Relaxed structures: Zn2HfSnO6

Biaxial strain was applied to Zn2HfSnO6 in the (11-20) plane. Positive strain is tensile. The atoms and the rest of the lattice relaxed, so that the only stress is the imposed one.

Zn2HfSnO6 (R3), -0.8% biaxial strain in the (11-20) plane, relaxed in PBEsol (VASP):
10
Lattice="-4.0685 2.7785 2.6568 -0.4897 5.5554 0.0019 -4.0672 2.7768 -2.653" pbc="T T T"
O -4.817 6.445 -1.782
O -4.548 3.666 -0.866
O -2.372 5.363 -0.75
Zn -2.468 3.168 -0.007
Sn -8.131 5.556 0.005
Hf -4.328 5.585 0
Zn -6.719 8.652 0.012
O -6.199 5.374 0.766
O -3.794 7.249 1.034
O -3.549 4.462 1.618

Zn2HfSnO6 (R3), +0.8% biaxial strain in the (11-20) plane, relaxed in PBEsol (VASP):
10
Lattice="-4.1327 2.8216 2.6159 -0.4976 5.645 -0.0019 -4.1341 2.8233 -2.62" pbc="T T T"
O -4.898 6.563 -1.759
O -4.634 3.74 -0.865
O -2.414 5.455 -0.734
Zn -2.501 3.233 0.007
Hf -4.403 5.662 0
Zn -6.813 8.78 -0.012
Sn -8.759 11.276 -0.007
O -6.297 5.474 0.743
O -3.858 7.361 0.999
O -3.602 4.519 1.595

Zn2HfSnO6 (R3), +1.6% biaxial strain in the (11-20) plane, relaxed in PBEsol (VASP):
10
Lattice="-4.1645 2.8428 2.595 -0.5015 5.6898 -0.0048 -4.168 2.8469 -2.6049" pbc="T T T"
O -4.939 6.622 -1.749
O -4.679 3.777 -0.866
O -2.435 5.501 -0.727
Zn -2.517 3.266 0.013
Hf -4.441 5.702 -0.002
Zn -6.857 8.839 -0.025
Sn -8.828 11.359 -0.017
O -6.345 5.527 0.73
O -3.892 7.418 0.981
O -3.629 4.546 1.581

Zn2HfSnO6 (R3), +1.6% biaxial strain in the (11-20) plane, other dimensions held, relaxed in PBEsol (VASP):
10
Lattice="-4.1662 2.8449 2.6364 -0.5015 5.6898 0 -4.1662 2.8449 -2.6364" pbc="T T T"
O -4.954 6.629 -1.751
O -4.677 3.781 -0.878
O -2.436 5.513 -0.73
Zn -2.514 3.249 0.009
Hf -4.44 5.71 0.003
Zn -6.815 8.782 -0.009
Sn -8.822 11.358 -0.001
O -6.346 5.547 0.748
O -3.912 7.429 0.999
O -3.646 4.558 1.61
